Mo3ReS4Se4 (P3m1)

The starting structure is that of MoS2 (P6_3/mmc), with 1/4 of the Mo replaced by Re and 1/2 of the S replaced by Se in one ordered arrangement.

GPAW relaxed the cell in PBE+D3(BJ), with GPAW's PBE PAW data sets, plane waves to 500 eV, Gaussian smearing of 0.1 eV, D3(BJ) dispersion.

Computing times, on virtual CPUs of a shared server
Method | k-points | One run
PBE+D3(BJ) (GPAW) | 12×12×2 | 2.3 min on 8 CPUs
r2SCAN+rVV10 (VASP) | 12×12×2 | not given
One run is the wall time to compute the 12-atom cell from scratch, at fixed geometry with those k-points, plus any analysis of its bands, orbitals and charges, which differs between methods.

A machine-learned potential finds that this structure, once disturbed, distorts and gains at least 9 meV per atom. The density of states is a broadened average over interpolated bands, and can be 20% or more from the value at the Fermi level itself. The formation energy's elemental references include the S8 molecule.

The crystal is trigonal (P3m1). Its primitive cell in extended XYZ format, in Å:
12
Lattice="-1.5996 2.7705 0 -1.5996 -2.7705 0 0 0 24.699" pbc="T T T"
S 0 0 10.953
S -1.6 0.924 1.431
S 0 0 19.94
S -1.6 0.924 17.064
Se 0 0 7.697
Se -1.6 0.924 4.682
Se 0 0 23.19
Se -1.6 0.924 13.8
Mo 0 0 2.966
Mo -1.6 0.924 9.413
Mo -1.6 0.924 21.474
Re 0 0 15.583

Method | Formation energy (eV/atom) | Volume per atom (Å³) | Density of states within 0.4 eV of E_F (states/eV per atom)
PBE+D3(BJ) | −0.698 | 18.24 | 0.27

It has no band gap in PBE+D3(BJ), and the states at the Fermi level are mainly Re d.